Relaxed structures: Co3Pt2Ni3

In Co3Pt2Ni3, one Co atom in 12 (next to 2 Co, 6 Ni and 4 Pt) was replaced by Mn or Ru. All runs used one cell of 32 atoms, in which the atoms and the lattice relaxed.

Mn substituting for Co (next to 2 Co, 6 Ni and 4 Pt) in Co3Pt2Ni3 (Pmmm), 1 in 12, spin-polarized, relaxed in PBEsol:
{"group": "Fmm2", "cell": {"a": 7.287, "b": 14.39, "c": 14.39}, "sites": [["Co", "4a", 0, 0, 0.2538], ["Co", "4a", 0, 0, 0.75], ["Co", "4a", 0, 0, 0.998], ["Co", "8c", 0, 0.1245, 0.8748], ["Co", "8c", 0, 0.1284, 0.3732], ["Co", "8c", 0, 0.2485, 0.498], ["Co", "8c", 0, 0.2496, 0.252], ["Mn", "4a", 0, 0, 0.5005], ["Ni", "8b", 0.25, 0.25, 0.1253], ["Ni", "8b", 0.25, 0.25, 0.3748], ["Ni", "8c", 0, 0.125, 0.1253], ["Ni", "8c", 0, 0.1264, 0.6254], ["Ni", "8d", 0.2463, 0, 0.1256], ["Ni", "8d", 0.2473, 0, 0.8744], ["Pt", "16e", 0.2486, 0.1258, 0.9998], ["Pt", "16e", 0.2494, 0.1249, 0.7502]]}

Ru substituting for Co (next to 2 Co, 6 Ni and 4 Pt) in Co3Pt2Ni3 (Pmmm), 1 in 12, spin-polarized, relaxed in PBEsol:
{"group": "Fmm2", "cell": {"a": 7.305, "b": 14.409, "c": 14.375}, "sites": [["Co", "4a", 0, 0, 0.2515], ["Co", "4a", 0, 0, 0.4986], ["Co", "4a", 0, 0, 0.9977], ["Co", "8c", 0, 0.1252, 0.3758], ["Co", "8c", 0, 0.1262, 0.8754], ["Co", "8c", 0, 0.2482, 0.7519], ["Co", "8c", 0, 0.2499, 0.4983], ["Ni", "8b", 0.25, 0.25, 0.1244], ["Ni", "8b", 0.25, 0.25, 0.3757], ["Ni", "8c", 0, 0.1255, 0.1244], ["Ni", "8c", 0, 0.126, 0.6247], ["Ni", "8d", 0.2476, 0, 0.1248], ["Ni", "8d", 0.2478, 0, 0.3752], ["Pt", "16e", 0.2451, 0.1268, 0.2502], ["Pt", "16e", 0.2498, 0.125, 0.9998], ["Ru", "4a", 0, 0, 0.7508]]}
